Computed properties of Sc4NiPt3Sb4 (P-43m)

Sc4NiPt3Sb4 was built from ScPtSb (F-43m) by replacing 25% of the Pt by Ni in an ordered pattern.

The geometry is from r2SCAN (VASP, 450 eV cutoff) under symmetry constraints. Single-point runs followed with the hybrid HSE06 (VASP).

Computing times, on virtual CPUs of a shared Intel Xeon server
Method | k-points | One run
r2SCAN (VASP) | 4×4×4 | not given
TASK (GPAW) | 4×4×4 | 11 min on 2 CPUs
r2SCAN50 (VASP) | 2×2×2 | not given
HSE06 (VASP) | 2×2×2 | not given
One run is the wall time to compute the 12-atom cell from scratch, at fixed geometry with those k-points, plus any analysis of its bands, orbitals and charges, which differs between methods.

The properties listed below are for a state with no moment on Ni. Spin-orbit coupling is left out of the properties listed below, though the crystal holds Pt and Sb. The thermal expansion is from quasi-harmonic theory to first order, for the perfect crystal. Against 74 measured crystals, r2SCAN's mean coefficient was typically 10% off, and one time in ten 30% or more. PBEsol's was no worse, at 9% and 21%. The phonons were computed in supercells, with k-meshes of their own. The learned potential's expansion is only a rough guide: typically 10% off PBEsol's, and at times a third or more.

{"space_group": "P-43m (No. 215)", "abc_angstrom": [6.295, 6.295, 6.295], "angles": [90, 90, 90], "sites": [["Sc", "4e", 0.2473, 0.2473, 0.7527], ["Sb", "4e", 0.2434, 0.2434, 0.2434], ["Ni", "1a", 0, 0, 0], ["Pt", "3c", 0, 0.5, 0.5]]}

Method | Band gap (eV) | Formation energy (eV/atom) | Volume per atom (Å³) | Mean linear thermal expansion coefficient at 300 K (10⁻⁶/K)
r2SCAN | 0.38 | −1.228 | 20.79 | 9.02
HSE06 | 0.53 | n/a | n/a | n/a

In r2SCAN the gap is direct in this ordered cell; the valence edge is mainly Sc d; the conduction edge is mainly Sc d, Ni d and Pt d. r2SCAN50 typically makes a semiconductor's gap 2.2 eV too wide. The hybrid r2SCAN50 in the program VASP disagrees on the band gap, giving 2.18 eV.

At 0 K, r2SCAN finds no imaginary vibration at the zone centre. Its r2SCAN energy of mixing from ScPtSb and ScNiSb in the F-43m structure is +10 meV/atom.